Relaxed structures: Al2CO

Films of Al2CO with (110) faces were cut to different thicknesses. Each has the bulk's composition, and bare surfaces. The in-plane lattice was held at the bulk's, and all atoms relaxed.

Al2CO (I-42d), relaxed in HSE06 (VASP):
{"group": "I-42d", "cell": {"a": 4.406, "c": 9.176}, "sites": [["Al", "8d", 0.2397, 0.75, 0.125], ["C", "4a", 0, 0, 0], ["O", "4b", 0, 0, 0.5]]}

Al2CO (I-42d), relaxed in GAM (VASP):
{"group": "I-42d", "cell": {"a": 4.441, "c": 9.207}, "sites": [["Al", "8d", 0.2348, 0.75, 0.125], ["C", "4a", 0, 0, 0], ["O", "4b", 0, 0, 0.5]]}

The (110) surface of Al2CO (I-42d), 4.7 Å film, relaxed in HSE06 (VASP):
12
Lattice="5.5443 0.0024 0 -2.045 5.1533 0 0 0 16.1831" pbc="T T F"
C 1.687 2.506 6.351
Al 1.763 0.677 6.709
Al 3.328 3.301 6.671
O -1.885 5.018 6.669
Al 0.849 3.199 7.945
O -1.009 2.568 8.092
C 0.821 5.091 8.092
Al 4.634 0.61 8.238
Al 1.772 0.689 9.474
O 1.935 2.479 9.514
Al 3.41 3.422 9.512
C 0.044 0.085 9.832

The (110) surface of Al2CO (I-42d), 4.7 Å film, relaxed in PBEsol (Quantum ESPRESSO):
12
Lattice="5.5617 0.0011 0 -2.0526 5.1691 0 0 0 16.1831" pbc="T T F"
C 1.691 2.518 6.341
Al 1.775 0.677 6.704
Al 3.342 3.315 6.676
O -1.905 5.052 6.656
Al 0.859 3.201 7.957
O -1.005 2.57 8.092
C 0.826 5.103 8.092
Al 4.659 0.606 8.226
Al 1.781 0.686 9.479
O 1.918 2.491 9.527
Al 3.417 3.425 9.507
C 0.039 0.084 9.842

The (110) surface of Al2CO (I-42d), 4.7 Å film, relaxed in r2SCAN (VASP):
12
Lattice="5.5454 0.0038 0 -2.0442 5.1549 0 0 0 16.1831" pbc="T T F"
C 1.694 2.516 6.349
Al 1.767 0.682 6.704
Al 3.34 3.308 6.671
O -1.889 5.033 6.682
Al 0.857 3.202 7.951
O -1.003 2.565 8.092
C 0.818 5.096 8.092
Al 4.637 0.605 8.232
Al 1.77 0.685 9.479
O 1.921 2.48 9.501
Al 3.411 3.412 9.512
C 0.038 0.076 9.834

The (110) surface of Al2CO (I-42d), 4.7 Å film, relaxed in GAM (VASP):
12
Lattice="5.5725 0.0133 0 -2.0452 5.1836 0 0 0 16.1831" pbc="T T F"
C 1.717 2.528 6.337
O -1.853 5.064 6.598
Al 1.781 0.699 6.722
Al 3.318 3.383 6.707
Al 0.864 3.22 7.927
O -0.98 2.563 8.092
C 0.847 5.118 8.092
Al 4.663 0.619 8.256
Al 1.772 0.685 9.461
Al 3.372 3.462 9.476
O 1.946 2.464 9.585
C 0.048 0.069 9.846

The (110) surface of Al2CO (I-42d), 6.2 Å film, relaxed in HSE06 (VASP):
16
Lattice="5.5443 0.0024 0 -2.045 5.1533 0 0 0 17.7448" pbc="T T F"
C 1.77 2.564 6.158
Al 1.709 0.799 6.716
Al 3.373 3.266 6.716
O -1.874 5.01 6.69
Al 0.682 3.374 7.435
O -0.865 2.427 7.607
C 2.812 0.013 8.058
Al 4.64 0.592 8.052
C 0.04 0.011 9.687
Al 1.868 0.591 9.693
O 1.907 2.428 10.138
Al 3.455 3.375 10.31
Al 4.482 0.801 11.029
Al 0.601 3.265 11.029
O 0.898 5.011 11.055
C -1.003 2.563 11.586

The (110) surface of Al2CO (I-42d), 6.2 Å film, relaxed in PBEsol (Quantum ESPRESSO):
16
Lattice="5.5617 0.0011 0 -2.0526 5.1691 0 0 0 17.7448" pbc="T T F"
C 1.768 2.571 6.159
Al 1.721 0.793 6.715
Al 3.377 3.28 6.734
O -1.89 5.035 6.673
Al 0.694 3.373 7.469
O -0.875 2.439 7.642
C 2.828 0.011 8.065
Al 4.658 0.595 8.054
C 0.047 0.01 9.679
Al 1.877 0.595 9.691
O 1.906 2.439 10.103
Al 3.474 3.373 10.276
Al 4.502 0.793 11.03
Al 0.596 3.279 11.011
O 0.891 5.036 11.072
C -1.013 2.57 11.585

The (110) surface of Al2CO (I-42d), 6.2 Å film, relaxed in r2SCAN (VASP):
16
Lattice="5.5454 0.0038 0 -2.0442 5.1549 0 0 0 17.7448" pbc="T T F"
C 1.771 2.563 6.149
Al 1.711 0.796 6.71
Al 3.376 3.269 6.711
O -1.876 5.015 6.693
Al 0.684 3.377 7.427
O -0.864 2.428 7.608
C 2.812 0.013 8.057
Al 4.641 0.595 8.052
C 0.04 0.012 9.688
Al 1.868 0.593 9.692
O 1.909 2.429 10.136
Al 3.457 3.379 10.318
Al 4.484 0.798 11.035
Al 0.603 3.267 11.034
O 0.896 5.017 11.052
C -1.001 2.561 11.595

The (110) surface of Al2CO (I-42d), 6.2 Å film, relaxed in GAM (VASP):
16
Lattice="5.5725 0.0133 0 -2.0452 5.1836 0 0 0 17.7448" pbc="T T F"
C 1.788 2.579 6.141
Al 1.719 0.814 6.702
Al 3.393 3.288 6.684
O -1.87 5.03 6.688
Al 0.695 3.415 7.398
O -0.859 2.442 7.586
C 2.824 0.024 8.042
Al 4.656 0.597 8.059
C 0.038 0.017 9.702
Al 1.87 0.591 9.686
O 1.927 2.449 10.159
Al 3.482 3.422 10.347
Al 4.505 0.82 11.043
Al 0.607 3.281 11.061
O 0.916 5.037 11.057
C -0.999 2.572 11.604

The (110) surface of Al2CO (I-42d), 7.8 Å film, relaxed in HSE06 (VASP):
20
Lattice="5.5443 0.0024 0 -2.045 5.1533 0 0 0 19.3065" pbc="T T F"
C 1.7 2.55 6.381
Al 3.349 3.305 6.727
O -1.907 5.044 6.673
Al 1.735 0.729 6.754
Al 0.834 3.237 7.943
O -1.001 2.55 7.988
Al 4.617 0.601 8.099
C 0.781 5.132 8.115
Al 1.827 0.626 9.616
O 1.788 2.552 9.653
Al 3.592 3.227 9.691
C -2.02 5.137 9.653
Al 4.646 0.643 11.207
C -0.982 2.535 11.192
O 0.76 5.144 11.319
Al 0.799 3.186 11.364
Al 1.664 0.823 12.579
Al 3.463 3.275 12.553
O -1.893 5.066 12.633
C 1.757 2.635 12.925

The (110) surface of Al2CO (I-42d), 7.8 Å film, relaxed in PBEsol (Quantum ESPRESSO):
20
Lattice="5.5617 0.0011 0 -2.0526 5.1691 0 0 0 19.3065" pbc="T T F"
C 1.703 2.569 6.369
Al 3.363 3.324 6.724
O -1.918 5.078 6.653
Al 1.748 0.736 6.75
O -0.996 2.561 7.989
Al 0.846 3.249 7.951
Al 4.641 0.608 8.095
C 0.789 5.154 8.118
Al 1.837 0.627 9.626
O 1.782 2.567 9.653
Al 3.605 3.232 9.681
C -2.023 5.149 9.653
Al 4.658 0.633 11.211
C -0.989 2.534 11.189
O 0.761 5.15 11.318
Al 0.802 3.185 11.355
Al 1.662 0.817 12.582
Al 3.47 3.274 12.556
O -1.918 5.078 12.654
C 1.751 2.639 12.937

The (110) surface of Al2CO (I-42d), 7.8 Å film, relaxed in r2SCAN (VASP):
20
Lattice="5.5454 0.0038 0 -2.0442 5.1549 0 0 0 19.3065" pbc="T T F"
C 1.702 2.554 6.38
Al 1.738 0.728 6.748
Al 3.358 3.308 6.719
O -1.907 5.05 6.674
Al 0.836 3.241 7.944
O -0.999 2.552 7.992
Al 4.619 0.602 8.098
C 0.781 5.137 8.115
Al 1.825 0.626 9.616
O 1.785 2.556 9.653
Al 3.593 3.232 9.69
C -2.021 5.139 9.653
Al 4.647 0.644 11.209
C -0.984 2.536 11.191
O 0.761 5.145 11.315
Al 0.798 3.185 11.363
Al 1.667 0.817 12.587
Al 3.467 3.275 12.558
O -1.896 5.067 12.632
C 1.756 2.634 12.926

The (110) surface of Al2CO (I-42d), 7.8 Å film, relaxed in GAM (VASP):
20
Lattice="5.5725 0.0133 0 -2.0452 5.1836 0 0 0 19.3065" pbc="T T F"
C 1.75 2.593 6.334
Al 1.758 0.774 6.736
Al 3.384 3.362 6.741
O -1.885 5.096 6.657
O -0.958 2.565 7.947
Al 0.867 3.294 7.879
Al 4.646 0.624 8.093
C 0.802 5.188 8.093
Al 1.808 0.656 9.574
O 1.81 2.567 9.653
Al 3.585 3.274 9.733
C -2.025 5.17 9.653
Al 4.663 0.648 11.213
C -0.998 2.535 11.213
Al 0.786 3.175 11.428
O 0.79 5.14 11.359
Al 1.652 0.81 12.565
Al 3.457 3.278 12.57
O -1.905 5.066 12.65
C 1.764 2.613 12.972

The (110) surface of Al2CO (I-42d), 9.4 Å film, relaxed in HSE06 (VASP):
24
Lattice="5.5443 0.0024 0 -2.045 5.1533 0 0 0 20.8682" pbc="T T F"
C 1.698 2.552 6.354
Al 3.339 3.311 6.727
O -1.91 5.05 6.684
Al 1.73 0.739 6.76
Al 0.803 3.259 7.875
O -1.004 2.559 7.968
Al 4.618 0.61 8.1
C 0.782 5.142 8.108
C 0.041 0.012 9.66
Al 1.862 0.602 9.665
O 1.809 2.547 9.674
Al 3.579 3.261 9.727
Al 4.602 0.684 11.141
C -0.981 2.588 11.208
Al 0.84 3.179 11.203
O 0.787 5.124 11.194
C 1.804 2.565 12.76
Al 3.596 3.187 12.768
O -2.026 5.136 12.9
Al 1.825 0.683 12.993
Al 4.362 0.735 14.141
Al 0.708 3.316 14.108
O -0.888 2.473 14.184
C 0.676 5.129 14.514

The (110) surface of Al2CO (I-42d), 9.4 Å film, relaxed in PBEsol (Quantum ESPRESSO):
24
Lattice="5.5617 0.0011 0 -2.0526 5.1691 0 0 0 20.8682" pbc="T T F"
C 1.696 2.563 6.348
Al 3.35 3.323 6.723
O -1.926 5.076 6.667
Al 1.74 0.737 6.756
Al 0.821 3.259 7.902
O -1.007 2.567 7.981
Al 4.635 0.612 8.1
C 0.785 5.155 8.114
C 0.04 0.008 9.663
Al 1.864 0.606 9.666
O 1.801 2.56 9.656
Al 3.597 3.263 9.71
Al 4.623 0.678 11.158
C -0.986 2.592 11.205
Al 0.838 3.191 11.202
O 0.774 5.144 11.212
C 1.811 2.57 12.754
Al 3.609 3.197 12.768
O -2.033 5.152 12.888
Al 1.847 0.674 12.966
Al 4.376 0.738 14.145
Al 0.714 3.321 14.113
O -0.9 2.492 14.201
C 0.67 5.147 14.521

The (110) surface of Al2CO (I-42d), 9.4 Å film, relaxed in r2SCAN (VASP):
24
Lattice="5.5454 0.0038 0 -2.0442 5.1549 0 0 0 20.8682" pbc="T T F"
C 1.701 2.554 6.356
Al 3.348 3.313 6.719
O -1.911 5.055 6.687
Al 1.734 0.736 6.754
Al 0.809 3.26 7.883
O -1.003 2.561 7.975
Al 4.619 0.611 8.101
C 0.782 5.145 8.111
C 0.038 0.01 9.662
Al 1.858 0.604 9.664
O 1.804 2.551 9.668
Al 3.582 3.262 9.723
Al 4.604 0.685 11.145
C -0.984 2.588 11.206
Al 0.836 3.181 11.204
O 0.781 5.129 11.2
C 1.804 2.567 12.757
Al 3.597 3.188 12.767
O -2.025 5.138 12.893
Al 1.831 0.682 12.986
Al 4.37 0.735 14.15
Al 0.712 3.313 14.114
O -0.889 2.477 14.181
C 0.679 5.132 14.513

The (110) surface of Al2CO (I-42d), 9.4 Å film, relaxed in GAM (VASP):
24
Lattice="5.5725 0.0133 0 -2.0452 5.1836 0 0 0 20.8682" pbc="T T F"
C 1.763 2.58 6.039
O -1.889 5.059 6.546
Al 1.722 0.807 6.578
Al 3.367 3.319 6.559
Al 0.706 3.397 7.345
O -0.906 2.492 7.548
C 2.825 0.02 7.909
Al 4.64 0.617 7.924
C 0.029 0.042 9.552
Al 1.887 0.548 9.557
O 1.928 2.424 9.892
Al 3.469 3.388 9.957
Al 4.491 0.796 10.912
O 0.906 5.016 10.976
C -0.994 2.633 11.317
Al 0.864 3.14 11.311
Al 3.617 3.209 12.944
C 1.803 2.611 12.959
O -1.929 5.084 13.32
Al 1.729 0.805 13.523
Al 4.39 0.727 14.309
O -0.866 2.467 14.322
Al 0.699 3.399 14.29
C 0.74 5.172 14.829
